Relaxed structures: YCu3P2

Films of YCu3P2 with (001) faces were cut to different thicknesses. Each has the bulk's composition, and bare surfaces. Indices refer to the conventional cell of the ordered crystal (C2/m). The in-plane lattice was held at the bulk's, and all atoms relaxed.

The (001) surface of YCu3P2 (C2/m), 6.3 Å film, relaxed in PBEsol:
12
Lattice="7.4219 -0.0003 0 -0.9777 3.6821 0 0 0 18.6029" pbc="T T F"
Y 4.755 3.233 6.89
P -0.259 1.902 7.137
P 3.605 0.957 8.035
Cu 1.792 2.447 8.091
Cu 0.625 0.166 8.469
Cu 5.777 1.534 9.018
Cu 3.737 2.963 9.585
Cu 2.444 0.649 10.134
Cu 0.3 2.05 10.512
P 5.909 3.54 10.568
P 2.351 2.595 11.466
Y 4.759 1.263 11.712

The (001) surface of YCu3P2 (C2/m), 12.7 Å film, relaxed in PBEsol:
24
Lattice="7.4219 -0.0003 0 -0.9777 3.6821 0 0 0 24.9303" pbc="T T F"
Y 4.811 3.248 6.877
P -0.208 1.916 7.178
P 3.669 0.974 7.959
Cu 1.861 2.465 8.133
Cu 0.635 0.169 8.526
Cu 5.751 1.527 9.035
Cu 3.827 2.987 9.719
Cu 2.607 0.692 10.014
Cu 0.277 2.044 10.458
P 5.889 3.535 10.593
P 2.276 2.575 11.334
Y 4.924 1.307 12.079
Y 1.215 0.323 12.852
P 2.886 2.737 13.597
P 6.694 1.777 14.337
Cu 4.885 3.268 14.472
Cu 3.532 0.938 14.916
Cu 1.335 2.325 15.211
Cu 0.389 0.103 15.896
Cu 5.505 1.461 16.404
Cu 3.301 2.847 16.797
P 2.47 0.656 16.972
P 5.369 3.396 17.752
Y 0.35 2.064 18.053

The (001) surface of YCu3P2 (C2/m), 19.0 Å film, relaxed in PBEsol:
36
Lattice="7.4219 -0.0003 0 -0.9777 3.6821 0 0 0 31.2577" pbc="T T F"
Y 4.805 3.248 6.888
P -0.211 1.916 7.19
P 3.666 0.975 7.973
Cu 1.858 2.465 8.132
Cu 0.636 0.17 8.53
Cu 5.736 1.524 9.043
Cu 3.817 2.985 9.731
Cu 2.607 0.693 10.024
Cu 0.271 2.044 10.433
P 5.883 3.534 10.598
P 2.265 2.573 11.346
Y 4.941 1.312 12.1
Y 1.236 0.329 12.839
P 2.928 2.748 13.603
P 6.745 1.791 14.303
Cu 4.944 3.284 14.519
Cu 3.565 0.947 14.924
Cu 1.342 2.327 15.231
Cu 0.445 0.118 16.026
Cu 5.644 1.499 16.334
Cu 3.287 2.843 16.739
P 2.464 0.654 16.954
P 5.303 3.379 17.654
Y 0.551 2.117 18.419
Y 4.268 1.133 19.158
P 5.967 3.554 19.912
P 2.349 2.594 20.659
Cu 1.516 0.402 20.825
Cu 6.602 1.752 21.234
Cu 4.415 3.142 21.526
Cu 3.473 0.921 22.215
Cu 1.151 2.275 22.728
Cu 6.373 3.662 23.125
P 5.543 1.47 23.284
P 1.999 0.529 24.068
Y 3.426 2.879 24.37
